Relaxed structures from a DFT study of interstitial As in GaN (P63mc)

They can include metastable forms and reference structures, such as a clean host or a free molecule. Learned potentials proposed many of the starting structures, and made any amorphous part.

A periodic cell (AsGa70N70, charge +1), relaxed in r2SCAN:
141
Lattice="9.5516 5.5146 -5.1844 3.1839 11.0292 5.1844 11.1435 -2.7573 5.1844" pbc="T T T"
N 11.242 4.637 -3.324
N 9.621 7.419 -3.3
N 8.01 4.642 -3.048
Ga 11.159 6.445 -2.615
Ga 6.34 3.664 -2.536
Ga 8.63 5.033 -0.968
N 9.977 3.607 -0.92
N 8.052 6.805 -0.851
N 1.607 0.932 -0.672
N 6.105 3.513 -0.573
N 12.848 3.669 -0.631
N 15.948 3.67 -0.637
N 11.148 6.445 -0.645
N 14.32 6.421 -0.6
N 12.731 9.198 -0.615
N 9.595 9.288 -0.64
N 11.148 11.977 -0.638
N 15.878 9.17 -0.512
Ga 6.278 1.658 0.045
Ga 3.179 1.839 0.01
Ga 12.742 1.835 0.005
Ga 9.53 1.884 -0.001
Ga 11.306 4.604 0.012
Ga 14.384 4.588 0.035
Ga 17.502 4.625 -0.04
Ga 6.388 7.364 -0.018
Ga 12.745 7.366 0.024
Ga 9.628 7.493 0.017
Ga 7.964 10.131 -0.002
Ga 11.168 10.16 0.025
Ga 12.752 12.848 -0.039
Ga 4.674 4.606 0.051
Ga 15.908 7.328 0.058
Ga 14.299 10.121 0.065
As 7.707 3.747 0.532
N 17.439 4.658 1.903
N 6.374 7.341 1.927
N 7.969 10.105 1.947
N 12.739 12.789 1.899
N 4.791 -0.945 1.954
N 3.192 1.848 1.965
N 6.308 1.787 2.016
N 9.575 1.838 1.975
N 12.744 1.846 1.958
N 15.93 1.844 1.978
N 1.593 4.627 1.956
N 4.74 4.591 1.997
N 11.124 4.589 1.957
N 14.325 4.595 1.983
N 9.541 7.343 1.952
N 12.721 7.345 1.972
N 15.898 7.357 1.995
N 19.097 7.36 1.976
N 11.14 10.1 1.97
N 14.312 10.103 2
N 17.506 10.112 1.979
N 9.556 12.875 1.981
N 15.912 12.858 1.974
N 7.829 4.552 2.233
Ga 19.094 3.918 2.394
Ga 12.931 14.605 2.372
Ga 4.736 0.869 2.637
Ga 7.96 0.93 2.598
Ga 11.157 0.922 2.59
Ga 14.324 0.922 2.606
Ga 3.147 3.68 2.619
Ga 12.736 3.674 2.615
Ga 15.913 3.677 2.613
Ga 4.786 6.433 2.6
Ga 11.133 6.429 2.611
Ga 14.313 6.432 2.623
Ga 7.94 6.455 2.619
Ga 17.492 6.473 2.621
Ga 20.711 6.48 2.6
Ga 6.379 9.18 2.57
Ga 9.549 9.19 2.613
Ga 12.724 9.18 2.623
Ga 15.912 9.196 2.618
Ga 19.105 9.206 2.609
Ga 7.953 11.936 2.595
Ga 11.137 11.933 2.606
Ga 14.332 11.929 2.632
Ga 17.516 11.949 2.611
Ga 15.95 14.695 2.605
Ga 9.578 3.646 2.681
Ga 6.206 3.598 2.779
N 7.954 0.946 4.549
N 11.128 0.945 4.539
N 4.791 6.417 4.545
N 6.372 9.142 4.515
N 7.889 11.859 4.542
N 11.13 11.912 4.548
N 9.567 -1.828 4.587
N 14.27 0.918 4.556
N 9.56 3.683 4.604
N 12.741 3.691 4.565
N 15.938 3.669 4.565
N 7.963 6.431 4.571
N 11.145 6.431 4.561
N 14.327 6.435 4.57
N 17.503 6.458 4.564
N 3.194 9.205 4.586
N 9.559 9.171 4.562
N 12.744 9.174 4.57
N 15.921 9.201 4.569
N 19.112 9.211 4.559
N 14.322 11.945 4.574
N 17.525 11.953 4.56
N 20.72 11.967 4.601
Ga 11.187 -0.887 5.133
Ga 4.829 10.133 5.116
Ga 9.544 1.838 5.212
Ga 12.706 1.854 5.193
Ga 7.949 4.595 5.213
Ga 11.154 4.608 5.222
Ga 14.338 4.607 5.206
Ga 6.365 7.335 5.208
Ga 9.556 7.34 5.212
Ga 12.736 7.346 5.212
Ga 15.913 7.366 5.2
Ga 7.942 10.046 5.19
Ga 11.158 10.084 5.2
Ga 14.324 10.114 5.203
Ga 17.516 10.12 5.188
Ga 20.701 10.119 5.207
Ga 19.108 12.872 5.206
Ga 22.304 12.886 5.222
N 17.526 10.121 7.138
N 11.146 4.613 7.168
N 14.34 4.607 7.16
N 9.561 7.346 7.163
N 12.738 7.356 7.168
N 15.925 7.353 7.153
N 11.155 10.113 7.158
N 14.333 10.109 7.155
Ga 12.739 3.696 7.786
Ga 11.152 6.443 7.817
Ga 14.332 6.445 7.795
Ga 9.564 9.184 7.784
Ga 12.746 9.194 7.795
Ga 15.937 9.201 7.757

A periodic cell (AsGa70N70, charge +3), relaxed in r2SCAN:
141
Lattice="9.5516 5.5146 -5.1844 3.1839 11.0292 5.1844 11.1435 -2.7573 5.1844" pbc="T T T"
As 9.794 5.995 -4.191
N 11.089 4.704 -3.275
N 7.918 4.586 -3.217
N 9.645 7.284 -2.957
Ga 6.327 3.647 -2.57
Ga 9.503 3.628 -2.548
Ga 7.819 6.406 -2.439
Ga 11.4 6.509 -2.292
N 12.725 3.692 -0.661
N 1.59 0.909 -0.598
N 6.365 3.669 -0.626
N 9.554 3.688 -0.631
N 15.907 3.671 -0.636
N 7.951 6.42 -0.556
N 14.342 6.436 -0.615
N 9.563 9.178 -0.629
N 12.75 9.183 -0.61
N 11.14 11.925 -0.632
N 11.198 6.428 -0.459
Ga 6.37 1.837 0.01
Ga 9.529 1.841 -0.019
Ga 12.759 1.848 -0.037
Ga 3.222 1.859 0.031
Ga 4.784 4.595 0.018
Ga 7.949 4.573 0.045
Ga 14.326 4.601 0.011
Ga 17.482 4.606 -0.005
Ga 6.348 7.347 0.038
Ga 9.55 7.357 0.045
Ga 15.935 7.359 0.021
Ga 7.969 10.105 -0.003
Ga 11.154 10.094 0.023
Ga 14.345 10.104 0.027
Ga 12.732 12.818 0.001
Ga 11.147 4.561 0.062
Ga 12.806 7.381 0.11
N 9.513 1.876 1.92
N 12.79 1.883 1.909
N 19.123 7.318 1.949
N 7.979 10.108 1.946
N 9.55 12.86 1.948
N 4.766 -0.902 1.951
N 6.387 1.847 1.957
N 15.915 1.833 1.954
N 3.246 1.863 1.982
N 1.608 4.574 1.952
N 4.792 4.599 1.965
N 7.958 4.594 1.977
N 11.145 4.581 1.99
N 14.337 4.606 1.955
N 17.511 4.591 1.951
N 6.372 7.33 1.971
N 9.553 7.348 1.978
N 12.764 7.361 2.032
N 15.94 7.357 1.974
N 11.159 10.103 1.972
N 14.339 10.117 1.984
N 17.514 10.104 1.973
N 12.74 12.867 1.956
N 15.909 12.886 1.958
Ga 11.155 1.117 2.456
Ga 4.837 0.928 2.622
Ga 7.959 0.923 2.594
Ga 14.333 0.923 2.595
Ga 3.218 3.709 2.627
Ga 6.375 3.677 2.617
Ga 9.537 3.698 2.624
Ga 12.757 3.706 2.612
Ga 15.903 3.668 2.597
Ga 4.783 6.426 2.611
Ga 7.969 6.423 2.613
Ga 11.148 6.431 2.604
Ga 14.359 6.431 2.618
Ga 17.518 6.432 2.605
Ga 20.719 6.477 2.617
Ga 6.424 9.153 2.551
Ga 9.564 9.183 2.596
Ga 12.752 9.204 2.631
Ga 15.925 9.191 2.619
Ga 19.107 9.172 2.588
Ga 7.98 11.933 2.597
Ga 11.135 11.941 2.586
Ga 14.33 11.947 2.61
Ga 17.519 11.945 2.586
Ga 15.958 14.704 2.592
Ga 11.041 -0.797 4.211
N 9.454 -1.859 4.408
N 11.151 1.034 4.444
N 7.967 0.916 4.545
N 14.332 0.907 4.548
N 15.927 3.663 4.546
N 11.146 6.416 4.547
N 3.173 9.144 4.516
N 6.467 9.128 4.511
N 9.56 9.182 4.54
N 19.104 9.175 4.538
N 17.516 11.943 4.534
N 20.666 11.919 4.53
N 11.135 11.954 4.53
N 6.375 3.672 4.565
N 9.551 3.671 4.565
N 12.749 3.668 4.554
N 4.787 6.422 4.562
N 7.981 6.412 4.56
N 14.347 6.413 4.563
N 17.523 6.417 4.556
N 12.747 9.194 4.596
N 15.914 9.191 4.596
N 7.953 11.943 4.551
N 14.328 11.95 4.575
Ga 4.87 9.903 4.991
Ga 12.739 7.32 5.147
Ga 22.229 12.819 5.135
Ga 9.54 1.845 5.186
Ga 12.761 1.843 5.19
Ga 7.965 4.585 5.204
Ga 11.15 4.582 5.185
Ga 14.337 4.575 5.191
Ga 6.397 7.294 5.191
Ga 9.566 7.345 5.181
Ga 15.93 7.331 5.175
Ga 8.003 10.114 5.188
Ga 11.127 10.12 5.151
Ga 14.326 10.119 5.201
Ga 17.532 10.112 5.162
Ga 20.689 10.085 5.182
Ga 19.093 12.864 5.187
N 11.145 4.566 7.136
N 14.332 4.565 7.139
N 12.72 7.291 7.1
N 9.55 7.354 7.133
N 11.085 10.131 7.096
N 17.536 10.113 7.134
N 15.933 7.309 7.154
N 14.318 10.129 7.269
Ga 12.589 9.107 7.62
Ga 15.996 9.139 7.636
Ga 14.309 6.392 7.738
Ga 12.737 3.664 7.783
Ga 11.114 6.393 7.76
Ga 9.529 9.181 7.782

A periodic cell (AsGa70N70, atomic moments summing to 0.6 μB), relaxed in r2SCAN:
141
Lattice="9.5516 5.5146 -5.1844 3.1839 11.0292 5.1844 11.1435 -2.7573 5.1844" pbc="T T T"
As 9.179 7.146 -3.566
N 7.839 4.437 -3.249
N 11.149 4.62 -3.225
Ga 6.273 3.564 -2.589
Ga 9.529 3.704 -2.596
Ga 7.507 6.177 -2.462
Ga 11.478 6.348 -2.387
N 10.177 7.714 -2.213
N 1.684 0.896 -0.785
N 12.743 3.648 -0.669
N 15.9 3.665 -0.667
N 6.346 3.659 -0.637
N 9.544 3.682 -0.648
N 7.893 6.397 -0.604
N 14.374 6.433 -0.645
N 12.727 9.188 -0.63
N 11.165 11.99 -0.645
N 11.305 6.312 -0.461
N 9.525 9.393 -0.461
Ga 9.606 7.386 -0.241
Ga 3.203 1.834 -0.016
Ga 6.371 1.827 0.004
Ga 9.535 1.84 -0.039
Ga 12.752 1.83 -0.043
Ga 4.762 4.59 0.01
Ga 7.95 4.567 0.029
Ga 14.314 4.593 -0.022
Ga 17.49 4.576 -0.024
Ga 15.954 7.35 -0.001
Ga 6.336 7.361 0.029
Ga 14.325 10.111 -0.005
Ga 12.748 12.902 -0.001
Ga 11.16 4.513 0.06
Ga 12.804 7.362 0.062
Ga 7.895 10.168 0.06
Ga 11.183 10.168 0.062
N 9.549 7.353 1.843
N 4.774 -0.925 1.932
N 3.309 1.838 1.926
N 6.418 1.844 1.949
N 9.53 1.848 1.904
N 15.881 1.819 1.942
N 12.753 1.854 1.9
N 14.245 4.606 1.926
N 17.309 4.575 1.935
N 1.651 4.706 1.927
N 15.937 7.351 1.95
N 14.328 10.113 1.948
N 17.497 10.116 1.929
N 9.518 12.796 1.927
N 15.916 12.856 1.93
N 4.766 4.593 1.959
N 7.947 4.587 1.965
N 11.107 4.559 1.991
N 6.352 7.349 1.965
N 19.125 7.35 1.961
N 12.755 7.369 1.994
N 7.908 10.101 1.991
N 11.165 10.122 1.994
N 12.741 12.888 1.95
Ga 11.143 0.986 2.467
Ga 7.979 6.447 2.54
Ga 11.119 6.437 2.526
Ga 9.54 9.171 2.526
Ga 4.864 0.91 2.584
Ga 7.983 0.906 2.582
Ga 14.299 0.905 2.58
Ga 3.163 3.667 2.598
Ga 6.356 3.679 2.595
Ga 9.521 3.662 2.61
Ga 12.699 3.675 2.599
Ga 15.771 3.654 2.595
Ga 4.77 6.427 2.595
Ga 14.336 6.431 2.583
Ga 17.521 6.404 2.588
Ga 6.338 9.175 2.609
Ga 12.745 9.199 2.61
Ga 15.916 9.19 2.578
Ga 19.082 9.213 2.569
Ga 7.939 11.922 2.598
Ga 11.144 11.961 2.583
Ga 14.323 11.95 2.578
Ga 17.511 11.951 2.558
Ga 15.925 14.68 2.568
Ga 20.785 6.768 2.798
N 9.488 -1.873 4.408
N 11.169 1.013 4.399
N 7.99 0.904 4.541
N 14.318 0.915 4.535
N 6.363 3.672 4.544
N 12.735 3.692 4.54
N 15.891 3.668 4.547
N 4.769 6.434 4.545
N 7.957 6.434 4.508
N 11.127 6.429 4.497
N 14.326 6.427 4.524
N 17.511 6.427 4.537
N 3.183 9.226 4.541
N 9.537 9.181 4.496
N 15.915 9.191 4.535
N 19.081 9.214 4.516
N 7.972 11.943 4.539
N 14.324 11.946 4.535
N 20.675 11.94 4.518
N 11.136 11.953 4.524
N 17.513 11.95 4.503
Ga 11.191 -0.89 4.613
N 9.538 3.66 4.556
N 6.345 9.19 4.555
N 12.73 9.189 4.556
Ga 12.72 7.331 5.134
Ga 15.911 7.34 5.146
Ga 9.545 7.351 5.143
Ga 11.115 10.11 5.133
Ga 17.511 10.131 5.141
Ga 9.581 1.816 5.182
Ga 12.739 1.86 5.169
Ga 7.952 4.603 5.163
Ga 11.13 4.601 5.158
Ga 14.317 4.607 5.188
Ga 6.368 7.347 5.163
Ga 7.956 10.1 5.156
Ga 14.321 10.108 5.165
Ga 20.685 10.104 5.163
Ga 4.768 10.15 5.181
Ga 19.093 12.864 5.168
Ga 22.258 12.864 5.161
N 11.136 4.601 7.117
N 14.355 4.639 7.134
N 12.722 7.322 7.083
N 15.916 7.333 7.089
N 9.545 7.352 7.098
N 11.107 10.117 7.082
N 14.322 10.11 7.139
N 17.532 10.121 7.084
Ga 12.671 9.157 7.659
Ga 15.974 9.161 7.652
Ga 12.769 3.761 7.769
Ga 11.124 6.433 7.751
Ga 14.325 6.464 7.766
Ga 9.538 9.178 7.75

A periodic cell (AsGa70N70, charge +2, atomic moments summing to 0.7 μB), relaxed in r2SCAN:
141
Lattice="9.5516 5.5146 -5.1844 3.1839 11.0292 5.1844 11.1435 -2.7573 5.1844" pbc="T T T"
As 9.604 6.395 -4.29
N 7.919 4.592 -3.222
N 11.189 4.584 -3.197
N 9.626 7.326 -2.77
Ga 6.334 3.649 -2.578
Ga 9.548 3.678 -2.582
Ga 7.8 6.376 -2.397
Ga 11.36 6.362 -2.348
N 1.638 0.914 -0.698
N 6.358 3.674 -0.629
N 9.544 3.7 -0.64
N 12.739 3.68 -0.637
N 15.897 3.669 -0.641
N 14.339 6.435 -0.622
N 9.554 9.204 -0.586
N 12.737 9.185 -0.616
N 11.142 11.937 -0.633
N 7.93 6.421 -0.522
N 11.199 6.409 -0.478
Ga 6.359 1.841 0.007
Ga 12.769 1.845 -0.044
Ga 3.207 1.855 0.017
Ga 9.518 1.856 -0.048
Ga 4.773 4.599 0.016
Ga 14.323 4.599 0.009
Ga 17.474 4.597 -0.021
Ga 9.561 7.355 0.023
Ga 15.929 7.358 0.011
Ga 7.951 10.107 0.02
Ga 11.154 10.109 0.032
Ga 14.329 10.108 0.021
Ga 12.732 12.849 0.005
Ga 7.944 4.569 0.051
Ga 11.149 4.551 0.058
Ga 6.335 7.361 0.057
Ga 12.786 7.373 0.08
N 9.492 1.891 1.894
N 12.798 1.889 1.898
N 1.593 4.58 1.947
N 17.519 4.585 1.946
N 19.119 7.321 1.941
N 9.543 12.861 1.943
N 4.774 -0.914 1.956
N 3.203 1.833 1.975
N 6.37 1.848 1.956
N 15.915 1.836 1.952
N 4.769 4.592 1.965
N 7.941 4.6 1.983
N 11.141 4.576 1.99
N 14.338 4.61 1.954
N 6.352 7.348 1.988
N 9.548 7.35 1.968
N 12.755 7.361 2.012
N 15.939 7.354 1.965
N 7.951 10.107 1.964
N 11.15 10.111 1.979
N 14.33 10.112 1.977
N 17.514 10.096 1.964
N 12.738 12.879 1.959
N 15.928 12.851 1.961
Ga 11.146 1.146 2.405
Ga 4.812 0.917 2.61
Ga 7.949 0.924 2.577
Ga 14.333 0.921 2.59
Ga 3.189 3.679 2.618
Ga 6.357 3.679 2.615
Ga 9.526 3.705 2.619
Ga 12.758 3.709 2.61
Ga 15.903 3.671 2.596
Ga 4.769 6.423 2.618
Ga 7.956 6.438 2.607
Ga 11.14 6.431 2.591
Ga 14.351 6.435 2.604
Ga 17.519 6.428 2.599
Ga 6.381 9.173 2.603
Ga 9.548 9.185 2.589
Ga 12.742 9.201 2.622
Ga 15.921 9.191 2.606
Ga 19.104 9.172 2.583
Ga 7.971 11.937 2.6
Ga 14.329 11.949 2.598
Ga 17.527 11.934 2.579
Ga 11.137 11.956 2.577
Ga 15.961 14.671 2.606
Ga 20.709 6.503 2.662
Ga 11.004 -0.737 4.138
N 9.388 -1.892 4.323
N 11.135 1.102 4.38
N 7.964 0.914 4.534
N 14.324 0.916 4.544
N 15.922 3.672 4.548
N 11.135 6.419 4.536
N 14.344 6.419 4.546
N 17.516 6.421 4.549
N 3.179 9.178 4.537
N 9.538 9.185 4.533
N 19.1 9.17 4.533
N 17.523 11.938 4.526
N 20.668 11.918 4.528
N 11.125 11.963 4.519
N 6.363 3.674 4.563
N 9.535 3.688 4.56
N 12.748 3.682 4.554
N 4.775 6.427 4.566
N 7.962 6.43 4.557
N 6.392 9.169 4.551
N 12.734 9.194 4.587
N 15.91 9.194 4.579
N 7.954 11.947 4.552
N 14.325 11.956 4.569
Ga 12.734 7.314 5.131
Ga 11.108 10.128 5.128
Ga 22.24 12.82 5.138
Ga 9.532 1.861 5.176
Ga 12.746 1.85 5.179
Ga 7.95 4.6 5.196
Ga 11.142 4.588 5.181
Ga 14.333 4.589 5.196
Ga 6.375 7.329 5.193
Ga 15.923 7.337 5.169
Ga 9.555 7.35 5.174
Ga 4.813 10.023 5.171
Ga 7.969 10.109 5.191
Ga 14.321 10.121 5.181
Ga 17.53 10.111 5.154
Ga 20.683 10.086 5.178
Ga 19.096 12.863 5.183
N 11.142 4.567 7.132
N 14.33 4.581 7.145
N 12.727 7.28 7.078
N 15.922 7.32 7.128
N 9.556 7.35 7.127
N 11.076 10.138 7.069
N 17.538 10.119 7.114
N 14.309 10.141 7.236
Ga 12.582 9.102 7.562
Ga 16.004 9.14 7.657
Ga 12.738 3.67 7.782
Ga 11.123 6.397 7.758
Ga 14.322 6.412 7.764
Ga 9.53 9.181 7.774

A periodic cell (AsGa36N36, charge -1), relaxed in r2SCAN:
73
Lattice="9.5516 0 0 4.7758 8.2719 0 0 0 10.3689" pbc="T T T"
Ga 4.798 4.605 0.004
Ga 11.155 4.612 0.006
Ga 9.563 7.344 0.015
Ga 12.741 7.342 0.007
Ga 6.369 1.828 0.053
N 3.216 1.911 1.724
N 9.42 1.921 1.733
N 6.362 7.287 1.764
N 4.791 4.594 1.937
N 7.94 4.602 1.931
N 11.141 4.604 1.949
Ga 1.507 1.007 1.985
N 6.333 1.814 1.99
N 9.544 7.348 1.961
N 12.74 7.348 1.956
Ga 3.194 3.662 2.533
Ga 9.533 3.678 2.537
Ga 4.656 0.924 2.623
Ga 7.971 0.927 2.567
Ga 6.369 3.658 2.582
Ga 4.8 6.438 2.561
Ga 7.94 6.445 2.583
Ga 11.14 6.439 2.6
As 1.925 0.491 4.088
N 8.038 0.899 4.533
N 6.403 3.627 4.537
N 3.235 3.685 4.482
N 9.563 3.668 4.472
N 8.055 6.25 4.542
N 4.726 6.29 4.512
N 11.161 6.419 4.54
N 4.871 0.93 4.592
Ga 11.169 4.545 5.136
Ga 6.45 1.796 5.183
Ga 4.798 4.524 5.158
Ga 8.006 4.5 5.18
Ga 9.55 7.332 5.164
Ga 12.768 7.32 5.158
Ga 9.432 1.965 5.327
Ga 6.367 6.929 5.265
Ga 3.443 2.011 5.396
N 1.644 1.561 5.569
N 6.402 1.825 7.126
N 4.812 4.593 7.109
N 7.963 4.585 7.125
N 11.162 4.574 7.099
N 9.574 7.334 7.121
N 12.742 7.333 7.113
N 6.378 7.278 7.152
N 3.391 1.902 7.346
N 9.405 1.894 7.301
Ga 1.616 0.971 7.491
Ga 4.881 0.874 7.82
Ga 7.918 0.878 7.813
Ga 3.222 3.734 7.8
Ga 6.385 3.651 7.772
Ga 9.552 3.719 7.79
Ga 4.77 6.416 7.765
Ga 7.993 6.414 7.76
Ga 11.156 6.407 7.756
N 1.597 0.93 9.62
N 4.836 0.881 9.739
N 7.919 0.884 9.735
N 3.196 3.748 9.715
N 6.376 3.661 9.726
N 9.563 3.741 9.711
N 4.762 6.424 9.693
N 7.996 6.422 9.688
N 11.153 6.434 9.717
Ga 3.229 1.865 10.17
Ga 9.515 1.868 10.163
Ga 6.383 7.339 10.21
Ga 7.957 4.605 10.368

A periodic cell (AsGa36N36, charge +1), relaxed in r2SCAN:
73
Lattice="9.5516 0 0 4.7758 8.2719 0 0 0 10.3689" pbc="T T T"
Ga 9.558 1.845 0.043
Ga 4.781 4.62 0.027
Ga 7.954 4.588 0.035
Ga 11.154 4.585 0.038
Ga 12.752 7.349 0.015
Ga 6.36 7.35 0.019
Ga 4.846 0.643 1.608
N 9.554 7.06 1.711
N 3.102 1.854 1.831
N 6.496 1.875 1.757
N 9.561 1.836 1.984
N 4.775 4.609 1.97
N 7.945 4.573 1.978
N 11.157 4.57 1.979
N 6.373 7.353 1.969
N 12.728 7.354 1.966
Ga 1.595 0.918 2.594
Ga 7.96 0.927 2.578
Ga 3.194 3.675 2.616
Ga 6.354 3.662 2.602
Ga 9.55 3.679 2.603
Ga 4.776 6.44 2.599
Ga 7.959 6.412 2.578
Ga 11.144 6.409 2.582
As 4.768 1.675 3.534
N 4.775 6.467 4.545
N 7.98 6.496 4.537
N 11.116 6.497 4.539
N 1.605 0.964 4.564
N 7.931 0.966 4.552
N 3.134 3.74 4.612
N 6.411 3.733 4.603
N 9.551 3.712 4.551
N 4.742 0.987 5.215
Ga 9.545 1.877 5.173
Ga 4.773 4.631 5.198
Ga 7.991 4.657 5.189
Ga 11.107 4.659 5.197
Ga 6.366 7.386 5.178
Ga 12.733 7.386 5.169
Ga 9.546 7.334 5.282
Ga 3.013 1.972 5.43
Ga 6.513 1.962 5.415
N 9.549 1.863 7.126
N 4.767 4.617 7.145
N 7.968 4.611 7.131
N 11.128 4.609 7.14
N 6.356 7.374 7.124
N 12.74 7.369 7.115
N 9.549 7.326 7.244
N 3.125 1.884 7.328
N 6.412 1.878 7.312
Ga 1.533 0.911 7.82
Ga 4.768 0.925 7.754
Ga 8.015 0.906 7.8
Ga 9.547 3.693 7.797
Ga 3.17 3.754 7.822
Ga 6.37 3.759 7.8
Ga 7.915 6.427 7.765
Ga 11.182 6.426 7.764
Ga 4.772 6.453 7.78
N 1.561 0.904 9.742
N 8.02 0.894 9.717
N 3.198 3.717 9.745
N 6.361 3.732 9.719
N 4.78 6.443 9.734
N 7.892 6.391 9.687
N 11.221 6.386 9.687
N 4.79 0.878 9.83
N 9.554 3.68 9.753
Ga 9.556 7.144 10.141
Ga 3.117 1.885 10.249
Ga 6.474 1.899 10.2

A periodic cell (AsGa36N36, charge +3), relaxed in r2SCAN:
73
Lattice="9.5516 0 0 4.7758 8.2719 0 0 0 10.3689" pbc="T T T"
Ga 3.214 1.853 0.015
Ga 7.959 4.591 0.001
Ga 11.164 4.598 0.003
Ga 9.568 7.366 0.001
As 0.233 0.157 1.172
N 6.381 1.853 1.948
N 4.798 4.593 1.945
N 7.97 4.598 1.944
N 11.158 4.588 1.946
N 9.555 7.363 1.944
N 3.227 1.861 1.969
N 12.778 7.378 1.968
N 9.624 1.735 2.144
N 6.316 7.466 2.11
Ga 4.805 0.927 2.598
Ga 3.209 3.694 2.599
Ga 6.377 3.68 2.598
Ga 9.57 3.708 2.6
Ga 7.998 6.431 2.596
Ga 11.114 6.414 2.6
Ga 4.751 6.305 2.747
Ga 7.833 0.959 2.762
Ga 1.822 1.045 2.918
N 4.791 0.929 4.536
N 3.202 3.683 4.537
N 6.376 3.68 4.532
N 9.568 3.672 4.541
N 7.966 6.447 4.535
N 11.153 6.438 4.527
N 7.958 0.927 4.644
N 4.784 6.427 4.632
N 1.634 0.94 4.765
Ga 7.962 4.596 5.146
Ga 6.347 1.866 5.212
Ga 9.545 1.869 5.24
Ga 4.791 4.565 5.211
Ga 11.17 4.601 5.167
Ga 6.392 7.325 5.237
Ga 12.721 7.34 5.205
Ga 9.569 7.37 5.167
Ga 3.27 1.886 5.257
N 6.345 1.855 7.139
N 4.782 4.564 7.139
N 7.952 4.59 7.087
N 11.173 4.603 7.111
N 12.725 7.34 7.134
N 9.574 7.368 7.113
N 3.23 1.861 7.173
N 9.544 1.858 7.216
N 6.383 7.327 7.206
Ga 1.644 0.937 7.645
Ga 7.901 0.901 7.691
Ga 9.562 3.761 7.694
Ga 4.739 6.389 7.697
Ga 8.034 6.399 7.699
Ga 4.79 0.917 7.805
Ga 3.192 3.686 7.804
Ga 6.377 3.679 7.779
Ga 11.136 6.427 7.756
N 1.642 0.943 9.666
N 7.91 0.919 9.659
N 6.385 3.683 9.732
N 9.562 3.765 9.671
N 4.758 6.388 9.664
N 8.043 6.394 9.675
N 11.124 6.419 9.714
N 4.782 0.92 9.752
Ga 9.519 1.932 9.792
N 3.189 3.678 9.751
Ga 6.437 7.271 9.846
Ga 12.68 7.316 10.255
Ga 6.364 1.853 10.366
Ga 4.789 4.579 10.364

A periodic cell (AsGa36N36, charge +3), relaxed in r2SCAN:
73
Lattice="9.5516 0 0 4.7758 8.2719 0 0 0 10.3689" pbc="T T T"
N 3.24 1.866 1.893
N 6.31 1.869 1.892
N 9.553 1.885 1.87
N 4.778 4.528 1.897
N 7.955 4.588 1.946
N 11.15 4.589 1.946
N 6.408 7.32 1.879
N 12.702 7.323 1.88
N 9.554 7.355 1.944
Ga 7.878 0.96 2.24
Ga 1.675 0.957 2.25
Ga 4.779 6.333 2.315
Ga 4.776 0.905 2.57
Ga 3.175 3.677 2.568
Ga 6.378 3.678 2.568
Ga 9.553 3.695 2.564
Ga 7.981 6.419 2.563
Ga 11.127 6.421 2.564
As 9.546 0.033 3.791
N 4.779 0.914 4.519
N 3.181 3.678 4.517
N 6.379 3.68 4.515
N 9.554 3.708 4.52
N 7.989 6.418 4.517
N 11.121 6.42 4.518
N 1.521 0.882 4.591
N 8.032 0.879 4.606
N 4.774 6.508 4.571
Ga 3.225 1.861 5.183
Ga 6.332 1.861 5.183
Ga 4.778 4.548 5.181
Ga 7.966 4.6 5.179
Ga 11.145 4.599 5.177
Ga 9.555 7.349 5.179
Ga 9.555 2.046 5.381
Ga 6.537 7.253 5.356
Ga 12.571 7.252 5.36
N 3.178 1.831 7.109
N 6.373 1.831 7.11
N 4.775 4.594 7.105
N 7.962 4.593 7.114
N 11.141 4.593 7.113
N 9.552 7.345 7.114
N 9.552 1.854 7.236
N 6.382 7.338 7.218
N 12.722 7.338 7.22
Ga 4.776 0.904 7.747
Ga 3.175 3.677 7.75
Ga 6.376 3.677 7.75
Ga 1.612 0.922 7.8
Ga 7.939 0.923 7.8
Ga 9.552 3.724 7.811
Ga 4.777 6.405 7.794
Ga 7.999 6.407 7.806
Ga 11.105 6.407 7.807
N 1.611 0.922 9.742
N 4.782 0.906 9.686
N 7.953 0.924 9.742
N 3.18 3.683 9.69
N 6.381 3.683 9.689
N 9.557 3.707 9.729
N 4.783 6.417 9.731
N 7.989 6.42 9.727
N 11.129 6.422 9.728
Ga 3.225 1.858 10.293
Ga 6.337 1.859 10.291
Ga 9.559 1.871 10.266
Ga 4.781 4.56 10.3
Ga 6.396 7.33 10.279
Ga 12.723 7.333 10.278
Ga 7.962 4.595 10.365
Ga 11.152 4.596 10.365
Ga 9.558 7.355 10.363
